Relaxed structures: CrSiTe3

Sheets with different numbers of (0001) layers were taken from layered CrSiTe3, stacked as in the bulk. Indices refer to the conventional cell of the ordered crystal (R-3). Each sheet stands free in vacuum, and its atoms and in-plane lattice relaxed.

A sheet of CrSiTe3 (R-3), 1 layer, spin-polarized, relaxed in r2SCAN+D3(BJ) (VASP):
10
Lattice="6.7862 0 0 -3.3931 5.877 0 0 0 16.425" pbc="T T F"
Te 4.341 0 6.478
Te 1.223 2.118 6.478
Te -2.17 3.759 6.478
Si 0 0 7.079
Cr 3.393 1.959 8.213
Cr 0 3.918 8.213
Si 0 0 9.346
Te 2.446 0 9.947
Te -1.223 2.118 9.947
Te 2.17 3.759 9.947

A sheet of CrSiTe3 (R-3), 2 layers, spin-polarized, relaxed in r2SCAN+D3(BJ) (VASP):
20
Lattice="6.7895 0 0 -3.3948 5.8799 0 0 0 23.2329" pbc="T T F"
Te 1.218 2.119 6.397
Te -2.169 3.765 6.397
Te 0.95 5.875 6.397
Si 0 0 7.004
Cr 3.395 1.96 8.12
Cr 0 3.92 8.134
Si 0 0 9.272
Te 2.449 0.009 9.857
Te 5.558 2.116 9.857
Te 2.178 3.755 9.857
Te 0.946 1.951 13.376
Te -2.178 4.085 13.376
Te 1.232 5.724 13.376
Si 3.395 1.96 13.961
Cr 0 0 15.113
Cr 0 3.92 15.099
Si 3.395 1.96 16.228
Te -0.95 1.965 16.836
Te 2.169 4.074 16.836
Te -1.218 5.721 16.836
